Relaxed structures: In4Se3S

In In4Se3S, every In atom was replaced by Al or Ga. Each began in the structure of In4Se3S, and the atoms and the lattice relaxed within its symmetry.

In4Se3S (P3m1), relaxed in r2SCAN+rVV10 (VASP):
{"group": "P3m1", "cell": {"a": 3.982, "c": 16.78}, "sites": [["In", "1a", 0, 0, 0.1644], ["In", "1a", 0, 0, 0.3303], ["In", "1c", "2/3", "1/3", 0.6721], ["In", "1c", "2/3", "1/3", 0.8386], ["S", "1a", 0, 0, 0.9045], ["Se", "1a", 0, 0, 0.5952], ["Se", "1c", "2/3", "1/3", 0.0876], ["Se", "1c", "2/3", "1/3", 0.4074]]}

Al4Se3S (P3m1), relaxed in r2SCAN+rVV10 (VASP):
{"group": "P3m1", "cell": {"a": 3.699, "c": 16.326}, "sites": [["Al", "1a", 0, 0, 0.1685], ["Al", "1a", 0, 0, 0.3265], ["Al", "1c", "2/3", "1/3", 0.6764], ["Al", "1c", "2/3", "1/3", 0.8344], ["S", "1a", 0, 0, 0.8943], ["Se", "1a", 0, 0, 0.605], ["Se", "1c", "2/3", "1/3", 0.0971], ["Se", "1c", "2/3", "1/3", 0.3978]]}
